Relaxed structures: CaY3Ag4

One point defect at a time was put into CaY3Ag4: Ca vacancy; Y vacancy (site 3 of 3); C interstitial. The perfect cell has 32 atoms. Its lattice was held, and the atoms relaxed.

CaY3Ag4 (P4/mmm), relaxed in r2SCAN:
{"group": "P4/mmm", "cell": {"a": 5.144, "c": 7.256}, "sites": [["Ag", "4i", 0, 0.5, 0.258], ["Ca", "1a", 0, 0, 0], ["Y", "1b", 0, 0, 0.5], ["Y", "1c", 0.5, 0.5, 0], ["Y", "1d", 0.5, 0.5, 0.5]]}

CaY3Ag4 (P4/mmm), relaxed in PBEsol:
{"group": "P4/mmm", "cell": {"a": 5.08, "c": 7.184}, "sites": [["Ag", "4i", 0, 0.5, 0.258], ["Ca", "1a", 0, 0, 0], ["Y", "1b", 0, 0, 0.5], ["Y", "1c", 0.5, 0.5, 0], ["Y", "1d", 0.5, 0.5, 0.5]]}

A neutral Ca vacancy in CaY3Ag4 (P4/mmm), 32-atom cell, relaxed in r2SCAN:
{"group": "I4/mmm", "cell": {"a": 10.287, "c": 14.513}, "sites": [["Ag", "16n", 0, 0.2459, 0.3724], ["Ag", "16n", 0, 0.2573, 0.1319], ["Ca", "2b", 0, 0, 0.5], ["Ca", "4c", 0, 0.5, 0], ["Y", "4d", 0, 0.5, 0.25], ["Y", "4e", 0, 0, 0.2401], ["Y", "8f", 0.25, 0.25, 0.25], ["Y", "8h", 0.2409, 0.2409, 0]]}

A neutral Ca vacancy in CaY3Ag4 (P4/mmm), 32-atom cell, relaxed in PBEsol:
{"group": "I4/mmm", "cell": {"a": 10.159, "c": 14.367}, "sites": [["Ag", "16n", 0, 0.2459, 0.3725], ["Ag", "16n", 0, 0.2562, 0.1316], ["Ca", "2b", 0, 0, 0.5], ["Ca", "4c", 0, 0.5, 0], ["Y", "4d", 0, 0.5, 0.25], ["Y", "4e", 0, 0, 0.2413], ["Y", "8f", 0.25, 0.25, 0.25], ["Y", "8h", 0.2413, 0.2413, 0]]}

A neutral Y vacancy (site 3 of 3) in CaY3Ag4 (P4/mmm), 32-atom cell, relaxed in r2SCAN:
{"group": "I4/mmm", "cell": {"a": 10.287, "c": 14.513}, "sites": [["Ag", "16n", 0, 0.246, 0.1186], ["Ag", "16n", 0, 0.2597, 0.3731], ["Ca", "8f", 0.25, 0.25, 0.25], ["Y", "2a", 0, 0, 0], ["Y", "4c", 0, 0.5, 0], ["Y", "4d", 0, 0.5, 0.25], ["Y", "4e", 0, 0, 0.2582], ["Y", "8h", 0.2408, 0.2408, 0.5]]}

A neutral Y vacancy (site 3 of 3) in CaY3Ag4 (P4/mmm), 32-atom cell, relaxed in PBEsol:
{"group": "I4/mmm", "cell": {"a": 10.159, "c": 14.367}, "sites": [["Ag", "16n", 0, 0.246, 0.1185], ["Ag", "16n", 0, 0.2591, 0.3736], ["Ca", "8f", 0.25, 0.25, 0.25], ["Y", "2a", 0, 0, 0], ["Y", "4c", 0, 0.5, 0], ["Y", "4d", 0, 0.5, 0.25], ["Y", "4e", 0, 0, 0.2581], ["Y", "8h", 0.241, 0.241, 0.5]]}

A neutral C interstitial in CaY3Ag4 (P4/mmm), 32-atom cell, relaxed in r2SCAN:
33
Lattice="5.1437 5.1437 7.2564 -5.1437 5.1437 -7.2564 -5.1437 -5.1437 7.2564" pbc="T T T"
Y -5.151 5.097 -3.668
Ag -5.134 2.523 -1.871
Ag -2.64 5.119 -1.871
Y -2.665 2.536 0.027
Ca -5.14 5.095 0.035
Ca -0.029 10.206 0.035
Ag -2.592 -0.012 1.823
Ag -2.542 5.157 1.845
Ag -0.092 7.608 1.845
Ag -7.703 0.019 1.884
Ag -5.241 2.481 1.884
Ag -0.049 2.528 1.901
Y 2.523 2.542 3.647
Y -2.624 2.586 3.58
Y -5.175 5.073 3.589
Y 2.479 7.69 3.58
Y -2.652 -2.57 3.684
Y -0.029 5.095 3.656
Y -5.093 -0.129 3.756
Ag -5.464 -2.834 5.424
C -3.815 -1.407 5.357
Ag -2.387 0.242 5.424
Ag -0.15 2.413 5.385
Ag -5.197 2.562 5.385
Ag -2.601 5.056 5.386
Ag 2.653 5.216 5.385
Y -2.694 -2.528 7.144
Ca -5.145 -0.076 7.209
Y 2.517 2.548 7.246
Y -2.614 2.587 7.284
Ca -0.04 5.106 7.259
Ag -0.066 2.514 9.08
Ag -2.606 -0.029 9.158

A neutral C interstitial in CaY3Ag4 (P4/mmm), 32-atom cell, relaxed in PBEsol:
33
Lattice="5.0795 5.0795 7.1836 -5.0795 5.0795 -7.1836 -5.0795 -5.0795 7.1836" pbc="T T T"
Y -5.09 5.026 -3.634
Ag -5.069 2.495 -1.854
Ag -2.608 5.05 -1.852
Y -2.632 2.509 0.031
Ca -5.079 5.027 0.038
Ca -0.024 10.081 0.038
Ag -2.562 -0.014 1.808
Ag -2.5 5.1 1.826
Ag -0.097 7.503 1.826
Ag -7.598 0.031 1.866
Ag -5.188 2.441 1.866
Ag -0.049 2.496 1.879
Y -2.597 2.551 3.541
Y -5.103 5.013 3.55
Y 2.452 7.6 3.541
Y -2.616 -2.541 3.644
Y 2.488 2.515 3.618
Y -0.024 5.027 3.624
Y -5.037 -0.12 3.709
C -3.767 -1.389 5.306
Ag -0.159 2.373 5.33
Ag -5.127 2.531 5.331
Ag -2.571 4.992 5.33
Ag 2.63 5.161 5.33
Ag -5.394 -2.794 5.372
Ag -2.363 0.237 5.372
Y -2.652 -2.504 7.082
Ca -5.082 -0.075 7.136
Y 2.483 2.52 7.167
Y -2.586 2.555 7.215
Ca -0.034 5.037 7.177
Ag -0.063 2.485 8.992
Ag -2.573 -0.028 9.063
